Relaxed structures: NiTe

Films of NiTe with (11-20) faces were cut to different thicknesses. Each has the bulk's composition, and bare surfaces. The in-plane lattice was held at the bulk's, and all atoms relaxed.

The (11-20) surface of NiTe (P63/mmc), 4.0 Å film, relaxed in PBEsol:
8
Lattice="5.1735 0 0 0 6.8817 0 0 0 14.9866" pbc="T T F"
Te 1.293 1.72 6.256
Te 3.88 5.161 6.256
Ni 0 0 7.493
Ni 2.587 0 7.493
Ni 0 3.441 7.493
Ni 2.587 3.441 7.493
Te 3.88 1.72 8.731
Te 1.293 5.161 8.731

The (11-20) surface of NiTe (P63/mmc), 6.0 Å film, relaxed in PBEsol:
12
Lattice="5.1735 0 0 0 6.8817 0 0 0 16.9731" pbc="T T F"
Te 1.293 1.282 6.469
Te 3.88 5.599 6.469
Ni 0 3.441 6.81
Ni 2.587 3.441 6.81
Ni 0 0 8.487
Ni 2.587 0 8.487
Te 3.88 2.155 8.487
Te 1.293 4.726 8.487
Ni 0 3.441 10.163
Ni 2.587 3.441 10.163
Te 1.293 1.282 10.504
Te 3.88 5.599 10.504

The (11-20) surface of NiTe (P63/mmc), 7.9 Å film, relaxed in PBEsol:
16
Lattice="5.1735 0 0 0 6.8817 0 0 0 18.9597" pbc="T T F"
Te 1.293 1.328 6.451
Te 3.88 5.553 6.451
Ni 0 3.441 6.906
Ni 2.587 3.441 6.906
Ni 0 0 8.37
Ni 2.587 0 8.37
Te 3.88 2.213 8.613
Te 1.293 4.668 8.613
Te 1.293 1.228 10.347
Te 3.88 5.654 10.347
Ni 0 3.441 10.589
Ni 2.587 3.441 10.589
Ni 0 0 12.054
Ni 2.587 0 12.054
Te 3.88 2.113 12.509
Te 1.293 4.769 12.509

The (11-20) surface of NiTe (P63/mmc), 9.9 Å film, relaxed in PBEsol:
20
Lattice="5.1735 0 0 0 6.8817 0 0 0 20.9463" pbc="T T F"
Te 1.293 1.315 6.467
Te 3.88 5.567 6.467
Ni 0 3.441 6.835
Ni 2.587 3.441 6.835
Ni 0 0 8.425
Ni 2.587 0 8.425
Te 3.88 2.205 8.548
Te 1.293 4.677 8.548
Te 1.293 1.172 10.473
Ni 0 3.441 10.473
Ni 2.587 3.441 10.473
Te 3.88 5.71 10.473
Te 3.88 2.205 12.398
Te 1.293 4.677 12.398
Ni 0 0 12.521
Ni 2.587 0 12.521
Ni 0 3.441 14.112
Ni 2.587 3.441 14.112
Te 1.293 1.315 14.479
Te 3.88 5.567 14.479
